Relaxed structures: TaNbVN3

Biaxial strain was applied to TaNbVN3 in the (0001) plane. Positive strain is tensile. The atoms and the rest of the lattice relaxed, so that the only stress is the imposed one.

TaNbVN3 (P-6), relaxed in PBE (GPAW):
{"group": "P-6", "cell": {"a": 5.133, "c": 2.842}, "sites": [["N", "3j", 0.399, 0.0068, 0], ["Nb", "1a", 0, 0, 0], ["Ta", "1d", "1/3", "2/3", 0.5], ["V", "1f", "2/3", "1/3", 0.5]]}

TaNbVN3 (P-6), -1.5% biaxial strain in the (0001) plane, relaxed in PBE (GPAW):
{"group": "P-6", "cell": {"a": 5.056, "c": 2.862}, "sites": [["N", "3j", 0.4015, 0.0075, 0], ["Nb", "1a", 0, 0, 0], ["Ta", "1d", "1/3", "2/3", 0.5], ["V", "1f", "2/3", "1/3", 0.5]]}

TaNbVN3 (P-6), -3% biaxial strain in the (0001) plane, relaxed in PBE (GPAW):
{"group": "P-6", "cell": {"a": 4.979, "c": 2.886}, "sites": [["N", "3j", 0.4043, 0.0081, 0], ["Nb", "1a", 0, 0, 0], ["Ta", "1d", "1/3", "2/3", 0.5], ["V", "1f", "2/3", "1/3", 0.5]]}

TaNbVN3 (P-6), -4.5% biaxial strain in the (0001) plane, relaxed in PBE (GPAW):
{"group": "P-6", "cell": {"a": 4.902, "c": 2.913}, "sites": [["N", "3j", 0.4073, 0.0086, 0], ["Nb", "1a", 0, 0, 0], ["Ta", "1d", "1/3", "2/3", 0.5], ["V", "1f", "2/3", "1/3", 0.5]]}

TaNbVN3 (P-6), -4.5% biaxial strain in the (0001) plane, other dimensions held, relaxed in PBE (GPAW):
{"group": "P-6", "cell": {"a": 4.902, "c": 2.842}, "sites": [["N", "3j", 0.4076, 0.0098, 0], ["Nb", "1a", 0, 0, 0], ["Ta", "1d", "1/3", "2/3", 0.5], ["V", "1f", "2/3", "1/3", 0.5]]}
